Relaxed structures: Ga2Se3

One point defect at a time was put into Ga2Se3: Ga vacancy (site 1 of 2); Se vacancy (site 2 of 3). The perfect cell has 30 atoms. Its lattice was held, and the atoms relaxed.

A neutral Ga vacancy (site 1 of 2) in Ga2Se3 (Cc), 30-atom cell, spin-polarized, relaxed in PBEsol (GPAW):
29
Lattice="-1.1923 -5.8303 -6.292 -1.1923 5.8303 -6.292 8.8028 0 -6.3173" pbc="T T T"
Se 6.514 0.981 -16.754
Se 5.419 -0.838 -13.403
Se 2.222 1.001 -13.365
Se 5.349 2.797 -13.303
Ga 4.429 -2.821 -12.6
Ga 0.875 -0.918 -12.483
Se 4.225 0.796 -10.228
Se 4.327 -2.826 -10.122
Se 1.154 -1.05 -10.101
Se 7.891 -0.904 -10.149
Se 7.836 2.956 -10.149
Se 4.87 4.78 -10.06
Se 0.99 3.037 -10.028
Ga 6.499 1.061 -9.565
Ga 3.361 -5.023 -9.546
Ga 6.716 -2.93 -9.477
Ga -0.111 0.88 -9.466
Ga 3.386 2.865 -9.437
Se 0.04 -2.901 -7.233
Se -0.073 4.904 -7.217
Se 6.876 1.028 -7.064
Se 0.086 0.957 -7.022
Se 3.268 2.881 -6.987
Se 3.242 -0.59 -6.546
Ga -1.161 -1.042 -6.29
Ga 2.161 -2.877 -6.176
Ga 5.684 -0.905 -6.181
Ga -1.07 2.978 -6.207
Se 2.52 0.485 -4.529

A neutral Se vacancy (site 2 of 3) in Ga2Se3 (Cc), 30-atom cell, relaxed in PBEsol (GPAW):
29
Lattice="-1.1923 -5.8303 -6.292 -1.1923 5.8303 -6.292 8.8028 0 -6.3173" pbc="T T T"
Se 5.437 -0.926 -13.467
Se 2.339 0.909 -13.268
Se 5.477 2.712 -13.298
Ga 4.511 -2.923 -12.582
Ga 0.904 -0.966 -12.566
Se 4.31 0.872 -10.303
Se 8.006 -0.906 -10.177
Se 4.56 4.849 -10.195
Se 4.757 -2.951 -10.127
Se 0.892 -0.676 -10.107
Se 7.658 3.028 -10.078
Se 1.017 3.126 -10.121
Ga 7.183 -3.176 -9.453
Ga 6.513 0.916 -9.463
Ga 3.298 -4.829 -9.431
Ga 0.036 -2.874 -9.377
Ga -0.592 1.284 -9.45
Ga 3.364 2.841 -9.383
Se 3.295 -0.98 -7.312
Se -0.073 4.871 -7.197
Se 0.147 0.955 -7.073
Se 6.86 0.863 -7.026
Se -0.039 -3.059 -6.917
Se 3.303 2.781 -6.908
Ga 5.45 -1.049 -6.365
Ga 2.344 -2.873 -6.267
Ga -1.173 -0.96 -6.278
Ga -1.01 2.933 -6.2
Se 2.312 1.09 -4.057
